Relaxed structures: ZrWMo4N6

A uniaxial stress strained ZrWMo4N6 along [1-100]. Positive strain is tensile. The atoms and the rest of the lattice relaxed, so that the only stress is the imposed one.

ZrWMo4N6 (P3m1), -2.4% uniaxial strain along [1-100], relaxed in PBEsol (VASP):
{"group": "Cm", "cell": {"a": 4.842, "b": 2.885, "c": 17.237, "beta": 90.01}, "sites": [["Mo", "2a", 0.0007, 0, 0.8371], ["Mo", "2a", 0.4995, 0.5, 0.3312], ["Mo", "2a", 0.4995, 0.5, 0.168], ["Mo", "2a", 0.4997, 0.5, 0.4952], ["N", "2a", 0.1621, 0.5, 0.4118], ["N", "2a", 0.1623, 0.5, 0.0848], ["N", "2a", 0.1634, 0.5, 0.7583], ["N", "2a", 0.3367, 0, 0.2487], ["N", "2a", 0.3371, 0, 0.5743], ["N", "2a", 0.3383, 0, 0.9218], ["W", "2a", 0.0003, 0, 0.0028], ["Zr", "2a", 0.0003, 0, 0.6661]]}

ZrWMo4N6 (P3m1), -1.2% uniaxial strain along [1-100], relaxed in PBEsol (VASP):
{"group": "Cm", "cell": {"a": 4.901, "b": 2.874, "c": 17.197, "beta": 90.01}, "sites": [["Mo", "2a", 0.0003, 0, 0.8371], ["Mo", "2a", 0.4998, 0.5, 0.168], ["Mo", "2a", 0.4998, 0.5, 0.3312], ["Mo", "2a", 0.4999, 0.5, 0.4951], ["N", "2a", 0.1645, 0.5, 0.4118], ["N", "2a", 0.1645, 0.5, 0.0848], ["N", "2a", 0.1651, 0.5, 0.7582], ["N", "2a", 0.335, 0, 0.2487], ["N", "2a", 0.3352, 0, 0.5744], ["N", "2a", 0.3357, 0, 0.9219], ["W", "2a", 0.0001, 0, 0.0028], ["Zr", "2a", 0.0001, 0, 0.6661]]}

ZrWMo4N6 (P3m1), +1.2% uniaxial strain along [1-100], relaxed in PBEsol (VASP):
{"group": "Cm", "cell": {"a": 5.02, "b": 2.855, "c": 17.114, "beta": 90.01}, "sites": [["Mo", "2a", 0.0003, 0, 0.8373], ["Mo", "2a", 0.4998, 0.5, 0.168], ["Mo", "2a", 0.4999, 0.5, 0.495], ["Mo", "2a", 0.4999, 0.5, 0.3312], ["N", "2a", 0.1682, 0.5, 0.2487], ["N", "2a", 0.1683, 0.5, 0.5744], ["N", "2a", 0.1689, 0.5, 0.922], ["N", "2a", 0.3313, 0, 0.4118], ["N", "2a", 0.3314, 0, 0.0846], ["N", "2a", 0.3319, 0, 0.7582], ["W", "2a", 0.5, 0.5, 0.0028], ["Zr", "2a", 0.0001, 0, 0.6661]]}

ZrWMo4N6 (P3m1), +2.4% uniaxial strain along [1-100], relaxed in PBEsol (VASP):
{"group": "Cm", "cell": {"a": 5.08, "b": 2.846, "c": 17.072, "beta": 90.01}, "sites": [["Mo", "2a", 0.0005, 0, 0.8373], ["Mo", "2a", 0.4996, 0.5, 0.168], ["Mo", "2a", 0.4998, 0.5, 0.4949], ["Mo", "2a", 0.4999, 0.5, 0.3312], ["N", "2a", 0.1697, 0.5, 0.2487], ["N", "2a", 0.1699, 0.5, 0.5744], ["N", "2a", 0.171, 0.5, 0.922], ["N", "2a", 0.3293, 0, 0.4118], ["N", "2a", 0.3295, 0, 0.0845], ["N", "2a", 0.3305, 0, 0.7582], ["W", "2a", 0.4999, 0.5, 0.0028], ["Zr", "2a", 0.0002, 0, 0.6662]]}

ZrWMo4N6 (P3m1), +2.4% uniaxial strain along [1-100], relaxed in r2SCAN (VASP):
{"group": "Cm", "cell": {"a": 5.117, "b": 2.868, "c": 17.165, "beta": 90.01}, "sites": [["Mo", "2a", 0.0004, 0, 0.8372], ["Mo", "2a", 0.4998, 0.5, 0.168], ["Mo", "2a", 0.4998, 0.5, 0.495], ["Mo", "2a", 0.4999, 0.5, 0.3312], ["N", "2a", 0.1697, 0.5, 0.2487], ["N", "2a", 0.1699, 0.5, 0.5749], ["N", "2a", 0.171, 0.5, 0.9225], ["N", "2a", 0.3292, 0, 0.4119], ["N", "2a", 0.3295, 0, 0.084], ["N", "2a", 0.3305, 0, 0.7579], ["W", "2a", 0.5, 0.5, 0.0027], ["Zr", "2a", 0.0002, 0, 0.6661]]}

ZrWMo4N6 (P3m1), +2.4% uniaxial strain along [1-100], other dimensions held, relaxed in PBEsol (VASP):
{"group": "Cm", "cell": {"a": 5.08, "b": 2.864, "c": 17.156, "beta": 90.0}, "sites": [["Mo", "2a", 0.0005, 0, 0.1626], ["Mo", "2a", 0.4996, 0.5, 0.832], ["Mo", "2a", 0.4998, 0.5, 0.5051], ["Mo", "2a", 0.4999, 0.5, 0.6688], ["N", "2a", 0.169, 0.5, 0.7514], ["N", "2a", 0.1691, 0.5, 0.4257], ["N", "2a", 0.1701, 0.5, 0.0778], ["N", "2a", 0.3302, 0, 0.5883], ["N", "2a", 0.3304, 0, 0.9155], ["N", "2a", 0.3313, 0, 0.2416], ["W", "2a", 0.5, 0.5, 0.9972], ["Zr", "2a", 0.0002, 0, 0.3338]]}
